Relaxed structures: LiFe6Ge3Si

A uniaxial stress strained LiFe6Ge3Si along [0001]. Positive strain is tensile. The atoms and the rest of the lattice relaxed, so that the only stress is the imposed one.

LiFe6Ge3Si (R3m), -1.2% uniaxial strain along [0001], spin-polarized, relaxed in PBE (GPAW):
{"group": "R3m", "cell": {"a": 5.003, "c": 19.11}, "sites": [["Fe", "9b", 0.0114, 0.5057, 0.1027], ["Fe", "9b", 0.1691, 0.3382, 0.2309], ["Ge", "3a", 0, 0, 0.1269], ["Ge", "3a", 0, 0, 0.6683], ["Ge", "3a", 0, 0, 0.8724], ["Li", "3a", 0, 0, 0.9996], ["Si", "3a", 0, 0, 0.3321]]}

LiFe6Ge3Si (R3m), -2.4% uniaxial strain along [0001], spin-polarized, relaxed in PBE (GPAW):
{"group": "R3m", "cell": {"a": 5.016, "c": 18.878}, "sites": [["Fe", "9b", 0.0058, 0.5029, 0.1028], ["Fe", "9b", 0.1729, 0.3458, 0.2303], ["Ge", "3a", 0, 0, 0.1273], ["Ge", "3a", 0, 0, 0.3315], ["Ge", "3a", 0, 0, 0.8734], ["Li", "3a", 0, 0, 0.0004], ["Si", "3a", 0, 0, 0.6681]]}

LiFe6Ge3Si (R3m), -3.6% uniaxial strain along [0001], spin-polarized, relaxed in PBE (GPAW):
{"group": "R3m", "cell": {"a": 5.032, "c": 18.646}, "sites": [["Fe", "9b", 0.0067, 0.5034, 0.1031], ["Fe", "9b", 0.1734, 0.3468, 0.2299], ["Ge", "3a", 0, 0, 0.1271], ["Ge", "3a", 0, 0, 0.3313], ["Ge", "3a", 0, 0, 0.8737], ["Li", "3a", 0, 0, 0.0004], ["Si", "3a", 0, 0, 0.6682]]}

LiFe6Ge3Si (R3m), -3.6% uniaxial strain along [0001], other dimensions held, spin-polarized, relaxed in PBE (GPAW):
{"group": "R3m", "cell": {"a": 4.993, "c": 18.646}, "sites": [["Fe", "9b", 0.0061, 0.503, 0.1031], ["Fe", "9b", 0.1729, 0.3459, 0.23], ["Ge", "3a", 0, 0, 0.1268], ["Ge", "3a", 0, 0, 0.3315], ["Ge", "3a", 0, 0, 0.8739], ["Li", "3a", 0, 0, 0.0004], ["Si", "3a", 0, 0, 0.6681]]}
